In3P2As (C222)

In3P2As was built from In3P2As (I-4m2; itself made from InP by substitution) by rearranging the P and As atoms into a pattern of space group C222.

GPAW relaxed the cell in PBE, with GPAW's PBE PAW data sets, plane waves to 550 eV, Gaussian smearing of 0.02 eV. That geometry also served for the hybrid HSE06 (VASP) and mBJ (VASP). A copy was also relaxed with the machine-learned potential PET-OMat-S.

Computing times, on virtual CPUs of a shared server
Method | k-points | One run
PBE (GPAW) | 4×4×4 | 3 min on 6 CPUs
mBJ (VASP) | 4×4×4 | not given
HSE06 (VASP) | 2×2×2 | not given
PET-OMat-S | n/a | under 1 s on 1 CPU
One run is the wall time to compute the 12-atom cell from scratch, at fixed geometry with those k-points, plus any analysis of its bands, orbitals and charges, which differs between methods.

The formation energy's elemental references include orthorhombic P.

The crystal is orthorhombic (C222). Its primitive cell in POSCAR format:
In3P2As
1.0
-4.2588 4.2588 0
-4.2573 -4.2573 0
-2.1287 -2.1287 9.0245
P As In
4 2 6
Direct
0.25 0.3314 0.8373
0.75 0.8314 0.8373
0.25 0.6662 0.1675
0.25 0.9965 0.507
0.75 0.165 0.17
0.75 0.4977 0.5045
0.0115 0.3314 0.3373
0.4885 0.8314 0.3373
0.0026 0.9956 0.0002
0.4974 0.5042 0.0002
0.4974 0.1585 0.6744
0.0026 0.6671 0.6744

At 0 K, PET-OMat-S finds no imaginary vibration in a supercell of 48 atoms.

Property | Method and value
Band gap (eV) | PBE gives 0.13, HSE06 gives 0.88, mBJ gives 1.05
Formation energy (eV/atom) | PBE gives −0.251, PET-OMat-S gives −0.227
Volume per atom (Å³) | PBE gives 27.27, PET-OMat-S gives 27.48
Bulk modulus (GPa) | PET-OMat-S gives 54

The PBE gap is so narrow that the bands may be crossed or inverted.